Tetragonal PtPd2Cu from first principles

The starting structure is a calculated one from the Alexandria database (agm001203634).

r2SCAN: meta-GGA DFT (our DFT code), gave the structure
HSE06: hybrid DFT (our DFT code), relaxed for itself

Computing times, on virtual CPUs of a shared AMD EPYC server
Method | k-points | One run
r2SCAN (our DFT code) | 10×10×10 | 32 s on 1 CPU
r2SCAN+rVV10 (our DFT code) | 10×10×10 | 21 s on 1 CPU
r2SCAN-L (VASP) | 10×10×10 | not given
HSE06 (our DFT code) | 8×8×8 | 33 s on 4 CPUs
HSEsol (our DFT code) | 8×8×8 | 28 s on 4 CPUs
PBEsol+DMFT (w2dynamics) | 14×14×14 | not given
One run is the wall time to compute the 4-atom cell from scratch, at fixed geometry with those k-points, plus any analysis of its bands, orbitals and charges, which differs between methods. DMFT's k-points and times are for primitive cells, which can have fewer atoms, and one run covers its bands and all the iterations of its loop.

The plasma energy is the unscreened one, from the bands' slopes on the Fermi surface, which was sampled on a fine grid of its own, and not on the k-mesh. It is not the plasmon's energy, which is shifted by transitions between bands. Among metals that have been measured, Drude fits to optical data mostly come within 10% of such values for simple and noble metals. They are up to about 40% lower for transition metals and their compounds, and lower still for strongly correlated ones. The mean over directions is a root mean square. Spin-orbit coupling can matter with Pt: in tests on metals with 5d elements, it lowered the plasma energy by 5% typically and 17% at most. The resistivity is only the part that phonons cause in a perfect, ordered crystal, by the Boltzmann equation with harmonic phonons and no thermal expansion. In tests, half of 74 compounds measured 1.1 to 2 times r2SCAN's value, or 1.2 to 2.1 times PBEsol's, in part from their defects. A quarter measured more, carbides often several times as much, and a few about a third less than was computed. Spin-orbit coupling is left out, and can matter with Pt: in tests with Ta, W, Re, Ir and Pt, leaving it out put the resistivity 4 to 36% low. The mean over directions is the inverse of the mean conductivity, and is near a polycrystal's value. HSE06 tends to make a metal's bands too wide and its moments too large, so a GGA is often nearer to measurement.

The crystal is tetragonal (P4/mmm). Its primitive cell in POSCAR format:
PtPd2Cu
1.0
3.8556 0 0
0 3.8556 0
0 0 3.827
Cu Pd Pt
1 2 1
Direct
0.5 0.5 0
0 0.5 0.5
0.5 0 0.5
0 0 0

Formation energy (eV/atom): r2SCAN gives −0.094, HSE06 gives −0.133
Volume per atom (Å³): r2SCAN gives 14.22, HSE06 gives 14.27
Resistivity from phonons at 300 K (mean over directions), in μΩ cm: r2SCAN gives 6.64
Drude plasma energy (mean over directions), in eV: r2SCAN gives 6.78

It has no band gap in r2SCAN, and the states at the Fermi level are mainly Pd d and Pt d. It has none in HSE06 or HSEsol either. Dynamical mean-field theory (PBEsol+DMFT in w2dynamics; U = 5.1 eV and J = 0.7 eV on Pd d) describes the paramagnet at 600 K. Such results depend on U and J. The paramagnet is a Fermi liquid. It has a mass enhancement of 1.1 and no large unscreened d moment.

At 0 K, r2SCAN finds no imaginary vibration in a supercell of 256 atoms.